Relaxed structures: Sb3InO4S2

In Sb3InO4S2 at 8 GPa, every In atom was replaced by Al or Ga. Each began in the structure of Sb3InO4S2, and the atoms and the lattice relaxed at 8 GPa within its symmetry.

Sb3AlO4S2 (Amm2), at 8 GPa, relaxed in PBEsol (VASP):
{"group": "Amm2", "cell": {"a": 5.068, "b": 5.067, "c": 10.929}, "sites": [["Al", "2a", 0, 0, 0.6912], ["O", "8f", 0.2447, 0.2443, 0.7413], ["S", "2a", 0, 0, 0.9937], ["S", "2b", 0.5, 0, 0.4959], ["Sb", "2a", 0, 0, 0.3743], ["Sb", "2b", 0.5, 0, 0.1279], ["Sb", "2b", 0.5, 0, 0.8517]]}

Sb3GaO4S2 (Amm2), at 8 GPa, relaxed in PBEsol (VASP):
{"group": "Amm2", "cell": {"a": 5.02, "b": 5.025, "c": 11.065}, "sites": [["Ga", "2a", 0, 0, 0.3443], ["O", "8f", 0.2469, 0.2474, 0.2537], ["S", "2a", 0, 0, 0.9913], ["S", "2b", 0.5, 0, 0.4912], ["Sb", "2a", 0, 0, 0.6375], ["Sb", "2b", 0.5, 0, 0.1492], ["Sb", "2b", 0.5, 0, 0.8718]]}
